Relaxed structures: Mg14MnGa

One point defect at a time was put into Mg14MnGa: Mg vacancy (next to 10 Mg and 2 Mn); Mn-on-Mg antisite (next to 2 Ga and 10 Mg); Ga-on-Mg antisite (next to 1 Ga, 10 Mg and 1 Mn). The perfect cell has 48 atoms. Its lattice was held, and the atoms relaxed.

Mg14MnGa (P-6m2), spin-polarized, relaxed in r2SCAN:
{"group": "P-6m2", "cell": {"a": 6.28, "c": 10.031}, "sites": [["Ga", "1f", "2/3", "1/3", 0.5], ["Mg", "2g", 0, 0, 0.2486], ["Mg", "3j", 0.1675, 0.3351, 0], ["Mg", "3k", 0.1656, 0.3312, 0.5], ["Mg", "6n", 0.5038, 0.0077, 0.2498], ["Mn", "1e", "2/3", "1/3", 0]]}

Mg14MnGa (P-6m2), spin-polarized, relaxed in PBEsol:
{"group": "P-6m2", "cell": {"a": 6.256, "c": 9.939}, "sites": [["Ga", "1f", "2/3", "1/3", 0.5], ["Mg", "2g", 0, 0, 0.2494], ["Mg", "3j", 0.167, 0.334, 0], ["Mg", "3k", 0.1664, 0.3328, 0.5], ["Mg", "6n", 0.5051, 0.0103, 0.2469], ["Mn", "1e", "2/3", "1/3", 0]]}

A neutral Mg vacancy (next to 10 Mg and 2 Mn) in Mg14MnGa (P-6m2), 48-atom cell, spin-polarized, relaxed in r2SCAN:
{"group": "Amm2", "cell": {"a": 10.031, "b": 18.84, "c": 10.877}, "sites": [["Ga", "2b", 0.5, 0, 0.0013], ["Ga", "4e", 0.5, 0.1666, 0.4989], ["Mg", "2b", 0.5, 0, 0.5008], ["Mg", "4c", 0.2454, 0, 0.6641], ["Mg", "4c", 0.2495, 0, 0.1629], ["Mg", "4d", 0, 0.0822, 0.2527], ["Mg", "4d", 0, 0.0841, 0.7449], ["Mg", "4d", 0, 0.1652, 0.9987], ["Mg", "4d", 0, 0.2499, 0.2519], ["Mg", "4e", 0.5, 0.0823, 0.749], ["Mg", "4e", 0.5, 0.0845, 0.2528], ["Mg", "4e", 0.5, 0.1658, 0.0015], ["Mg", "4e", 0.5, 0.2499, 0.2486], ["Mg", "8f", 0.243, 0.084, 0.4211], ["Mg", "8f", 0.2481, 0.1664, 0.167], ["Mg", "8f", 0.2495, 0.0812, 0.9175], ["Mg", "8f", 0.2501, 0.1669, 0.6624], ["Mg", "8f", 0.251, 0.2481, 0.4185], ["Mn", "2a", 0, 0, 0.9971], ["Mn", "4d", 0, 0.1711, 0.5016]]}

A neutral Mg vacancy (next to 10 Mg and 2 Mn) in Mg14MnGa (P-6m2), 48-atom cell, spin-polarized, relaxed in PBEsol:
{"group": "Amm2", "cell": {"a": 9.939, "b": 18.769, "c": 10.836}, "sites": [["Ga", "2b", 0.5, 0, 0.0014], ["Ga", "4e", 0.5, 0.1665, 0.4992], ["Mg", "2b", 0.5, 0, 0.5002], ["Mg", "4c", 0.2473, 0, 0.6649], ["Mg", "4c", 0.2474, 0, 0.1614], ["Mg", "4d", 0, 0.0822, 0.25], ["Mg", "4d", 0, 0.0841, 0.7398], ["Mg", "4d", 0, 0.1646, 0.9979], ["Mg", "4d", 0, 0.2494, 0.252], ["Mg", "4e", 0.5, 0.0828, 0.7495], ["Mg", "4e", 0.5, 0.0841, 0.2552], ["Mg", "4e", 0.5, 0.1653, 0.0015], ["Mg", "4e", 0.5, 0.25, 0.2497], ["Mg", "8f", 0.2349, 0.0841, 0.4236], ["Mg", "8f", 0.2464, 0.0806, 0.9174], ["Mg", "8f", 0.2481, 0.1674, 0.6615], ["Mg", "8f", 0.2488, 0.2476, 0.4193], ["Mg", "8f", 0.2489, 0.1662, 0.1673], ["Mn", "2a", 0, 0, 0.9944], ["Mn", "4d", 0, 0.1746, 0.5027]]}

A neutral Mn-on-Mg antisite (next to 2 Ga and 10 Mg) in Mg14MnGa (P-6m2), 48-atom cell, spin-polarized, relaxed in r2SCAN:
{"group": "Amm2", "cell": {"a": 10.031, "b": 18.84, "c": 10.877}, "sites": [["Ga", "2b", 0.5, 0, 0.9984], ["Ga", "4e", 0.5, 0.1622, 0.5013], ["Mg", "2a", 0, 0, 0.4994], ["Mg", "4c", 0.2498, 0, 0.1616], ["Mg", "4c", 0.2527, 0, 0.6632], ["Mg", "4d", 0, 0.0828, 0.2519], ["Mg", "4d", 0, 0.0833, 0.7494], ["Mg", "4d", 0, 0.1668, 0.9991], ["Mg", "4d", 0, 0.2496, 0.7511], ["Mg", "4e", 0.5, 0.0821, 0.7444], ["Mg", "4e", 0.5, 0.0826, 0.2534], ["Mg", "4e", 0.5, 0.1657, 0.001], ["Mg", "4e", 0.5, 0.2493, 0.2491], ["Mg", "8f", 0.2487, 0.1661, 0.1672], ["Mg", "8f", 0.2491, 0.1671, 0.6634], ["Mg", "8f", 0.2501, 0.0815, 0.9173], ["Mg", "8f", 0.2507, 0.2472, 0.4192], ["Mg", "8f", 0.254, 0.0834, 0.4204], ["Mn", "2a", 0, 0, 0.0001], ["Mn", "2b", 0.5, 0, 0.5011], ["Mn", "4d", 0, 0.1667, 0.4998]]}

A neutral Mn-on-Mg antisite (next to 2 Ga and 10 Mg) in Mg14MnGa (P-6m2), 48-atom cell, spin-polarized, relaxed in PBEsol:
{"group": "Amm2", "cell": {"a": 9.939, "b": 18.769, "c": 10.836}, "sites": [["Ga", "2b", 0.5, 0, 0.998], ["Ga", "4e", 0.5, 0.1582, 0.502], ["Mg", "2a", 0, 0, 0.5], ["Mg", "4c", 0.2465, 0, 0.1597], ["Mg", "4c", 0.2555, 0, 0.6615], ["Mg", "4d", 0, 0.0827, 0.7485], ["Mg", "4d", 0, 0.0831, 0.2528], ["Mg", "4d", 0, 0.1667, 0.9998], ["Mg", "4d", 0, 0.25, 0.2514], ["Mg", "4e", 0.5, 0.0813, 0.2559], ["Mg", "4e", 0.5, 0.082, 0.743], ["Mg", "4e", 0.5, 0.1653, 0.0001], ["Mg", "4e", 0.5, 0.2497, 0.2491], ["Mg", "8f", 0.2459, 0.1672, 0.6622], ["Mg", "8f", 0.2474, 0.0809, 0.9172], ["Mg", "8f", 0.2486, 0.246, 0.4203], ["Mg", "8f", 0.2499, 0.1658, 0.1673], ["Mg", "8f", 0.2529, 0.0832, 0.4215], ["Mn", "2a", 0, 0, 0.9998], ["Mn", "2b", 0.5, 0, 0.5006], ["Mn", "4d", 0, 0.1667, 0.5]]}

A neutral Ga-on-Mg antisite (next to 1 Ga, 10 Mg and 1 Mn) in Mg14MnGa (P-6m2), 48-atom cell, spin-polarized, relaxed in r2SCAN:
48
Lattice="0 0 -10.0311 9.4198 5.4385 0 0 -10.877 0" pbc="T T T"
Mn 0.061 -7.287 -9.956
Mg 1.572 -4.501 -10.025
Mg 4.708 -4.527 -10.026
Mg 7.824 -4.549 -10.025
Mn 3.147 -1.794 -10.026
Mg 6.305 -1.833 -10.005
Mg 7.879 0.895 -10.005
Mn 6.267 3.61 -10.026
Mg 9.414 3.625 -10.026
Ga 1.57 -8.158 -7.677
Mg 0.01 -10.843 -7.554
Mg 3.116 -5.464 -7.554
Mg 0.059 -5.544 -7.483
Mg 6.269 -5.489 -7.526
Mg 1.608 -2.685 -7.526
Mg 4.679 -2.7 -7.517
Mg 7.97 -2.718 -7.483
Mg 3.144 -0.008 -7.534
Mg 6.302 -0.013 -7.527
Mg 4.719 2.72 -7.534
Mg 7.818 2.736 -7.517
Mg 1.514 -9.883 -5.094
Mg 3.036 -7.247 -5.094
Ga 6.262 -7.252 -5.028
Mg 4.682 -4.565 -5.021
Mg 7.818 -4.559 -4.999
Mg 1.578 -4.491 -4.999
Mg 0.014 -1.772 -5.021
Ga 3.132 -1.797 -5.028
Mg 6.281 -1.813 -5.009
Mg 4.729 0.895 -5.021
Mg 7.851 0.905 -5.009
Ga 9.378 -1.788 -4.94
Mg 1.532 -8.136 -2.513
Mg 4.734 -8.133 -2.539
Mg 0 -5.473 -2.467
Mg 6.269 -5.487 -2.494
Mg 3.134 -5.44 -2.5
Mg 9.418 -5.432 -2.5
Mg 1.606 -2.685 -2.494
Mg 4.671 -2.696 -2.499
Mg 7.88 -2.702 -2.467
Mg 3.131 -0.033 -2.539
Mg 6.286 -0.003 -2.492
Mg 7.81 2.741 -2.499
Mg 3.148 -7.274 -0.003
Mg 1.593 0.911 -0.003
Mg 4.727 0.896 -0.017

A neutral Ga-on-Mg antisite (next to 1 Ga, 10 Mg and 1 Mn) in Mg14MnGa (P-6m2), 48-atom cell, spin-polarized, relaxed in PBEsol:
48
Lattice="0 0 -9.9386 9.3846 5.4182 0 0 -10.8364 0" pbc="T T T"
Mn 0.081 -7.271 -9.851
Mg 1.573 -4.489 -9.932
Mg 4.686 -4.513 -9.933
Mg 7.802 -4.535 -9.932
Mn 3.135 -1.782 -9.932
Mg 6.281 -1.82 -9.912
Mg 7.845 0.889 -9.912
Mn 6.239 3.594 -9.932
Mg 9.379 3.616 -9.933
Ga 1.514 -8.098 -7.639
Mg 0.008 -10.801 -7.475
Mg 6.243 -5.484 -7.484
Mg 3.102 -5.442 -7.475
Mg 1.615 -2.664 -7.484
Mg 4.647 -2.68 -7.477
Mg 3.131 -0.019 -7.493
Mg 4.71 2.716 -7.493
Mg 7.773 2.734 -7.477
Mg 0.052 -5.527 -7.449
Mg 7.94 -2.7 -7.449
Mg 6.275 -0.011 -7.448
Mg 1.519 -9.848 -5.047
Mg 3.032 -7.228 -5.047
Ga 6.239 -7.228 -4.978
Mg 1.565 -4.478 -4.957
Mg 4.671 -4.539 -4.975
Mg 7.789 -4.534 -4.957
Mg 0.01 -1.776 -4.975
Ga 3.123 -1.79 -4.978
Mg 6.259 -1.814 -4.961
Mg 4.701 0.898 -4.973
Mg 7.828 0.904 -4.961
Ga 9.357 -1.79 -4.916
Mg 0.001 -10.831 -2.487
Mg 1.519 -8.101 -2.462
Mg 4.73 -8.098 -2.481
Mg 3.124 -5.421 -2.487
Mg 3.122 -0.048 -2.481
Mg 6.262 -0.003 -2.477
Mg 0.004 -5.473 -2.418
Mg 6.248 -5.48 -2.445
Mg 1.613 -2.671 -2.445
Mg 4.645 -2.678 -2.444
Mg 7.87 -2.685 -2.418
Mg 7.77 2.735 -2.444
Mg 3.136 -7.24 -0.002
Mg 1.581 0.904 -0.002
Mg 4.712 0.892 -0.015
